Tetragonal CaRuB from first principles

The starting structure is a calculated one from the Alexandria database (agm005649626).

How was it computed?
We optimised the atoms and lattice with plane-wave r2SCAN in our DFT code, keeping the symmetry. We then ran the hybrid HSE06 (our DFT code) on the result. For comparison we relaxed it with PBEsol (our DFT code) and the machine-learned potential PET-OMat-S.

Computing times, on virtual CPUs of a shared AMD EPYC server
Method | k-points | One run
r2SCAN (our DFT code) | 9×9×5 | 26 s on 1 CPU
r2SCAN (VASP) | 9×9×5 | not given
PBEsol (our DFT code) | 9×9×5 | 19 s on 1 CPU
mBEEF (VASP) | 9×9×5 | not given
r2SCAN+SOC (our DFT code) | 9×9×5 | 96 s on 1 CPU
HSE06 (our DFT code) | 9×9×5 | 48 s on 6 CPUs
PET-OMat-S | n/a | under 1 s on 1 CPU
One run is the wall time to compute the 6-atom cell from scratch, at fixed geometry with those k-points, plus any analysis of its bands, orbitals and charges, which differs between methods.

HSE06 tends to make a metal's bands too wide and its moments too large, so a GGA is often nearer to measurement. The density of states is a broadened average over interpolated bands, and can be 20% or more from the value at the Fermi level itself.

Where are the atoms?
The crystal is tetragonal (P4/nmm). Its primitive cell in POSCAR format:
CaRuB
1.0
3.988 0 0
0 3.988 0
0 0 8.0584
B Ca Ru
2 2 2
Direct
0.5 0 0.9206
0 0.5 0.0794
0.5 0 0.2846
0 0.5 0.7154
0 0 0
0.5 0.5 0

What is known of its stability?
At 0 K, PBEsol finds no imaginary vibration at the zone centre.

What does the calculation predict?
Property | r2SCAN | HSE06 | PBEsol | PET-OMat-S
Formation energy (eV/atom) | −0.361 | n/a | −0.286 | −0.291
Volume per atom (Å³) | 21.36 | n/a | 20.77 | 21.86
Bulk modulus (GPa) | n/a | n/a | 42 | 43
Density of states at E_F (states/eV per atom) | 0.52 | 0.42 | 0.57 | n/a
Shear modulus (GPa) | n/a | n/a | 30 | 42
Highest phonon at Γ (cm⁻¹) | n/a | n/a | 579 | 559

It has no band gap in r2SCAN. It has none in HSE06 either.